Tetragonal Cd5Se4Te from first principles

The starting structure is that of CdSe (F-43m), with 1/5 of the Se replaced by Te in one ordered arrangement.

HSE06: hybrid DFT (our DFT code), gave the structure
r2SCAN: meta-GGA DFT (our DFT code), relaxed for itself
PET-OMat-S: machine-learned potential, relaxed for itself

Computing times, on virtual CPUs of a shared AMD EPYC server
Method | k-points | One run
HSE06 (our DFT code) | 5×5×5 | 60 s on 8 CPUs
HSE06 (VASP) | 3×3×3 | not given
r2SCAN (our DFT code) | 5×5×5 | 1.9 min on 1 CPU
r2SCAN+D3(BJ) (our DFT code) | 5×5×5 | 80 s on 1 CPU
HSE03 (VASP) | 3×3×3 | not given
PET-OMat-S | n/a | under 1 s on 1 CPU
One run is the wall time to compute the 10-atom cell from scratch, at fixed geometry with those k-points, plus any analysis of its bands, orbitals and charges, which differs between methods. Semilocal runs correct the energies, forces and stresses of HSE06 (VASP) for a coarse k-mesh, and a single run's time leaves them out.

Spin-orbit coupling is left out of the properties listed below, though the crystal holds Te.

{"space_group": "I-4 (No. 82)", "abc_angstrom": [9.842, 9.842, 6.229], "angles": [90, 90, 90], "sites": [["Se", "8g", 0.1965, 0.0994, 0.2506], ["Cd", "2a", 0, 0, 0], ["Cd", "8g", 0.3951, 0.2073, 0.0144], ["Te", "2c", 0, 0.5, 0.25]]}

Property | Method and value
Band gap (eV) | HSE06 gives 1.43, r2SCAN gives 1.03
Formation energy (eV/atom) | HSE06 gives −0.728, r2SCAN gives −0.719, PET-OMat-S gives −0.588
Volume per atom (Å³) | HSE06 gives 30.17, r2SCAN gives 30.03, PET-OMat-S gives 31.10
Bulk modulus (GPa) | PET-OMat-S gives 42
Harmonic-mean electron mass (m_e) | r2SCAN gives 0.091
Harmonic-mean hole mass (m_e) | r2SCAN gives 0.23

In HSE06 the gap is direct; the valence edge is mainly Se p and Te p; the conduction edge is mainly Cd s and Se s. Local-orbital LDA in the program CP2K disagrees on the band gap, giving 0.28 eV. LDA in the program VASP disagrees on the band gap, giving 0.30 eV.

At 0 K, PBEsol in our DFT code finds no imaginary vibration at the zone centre.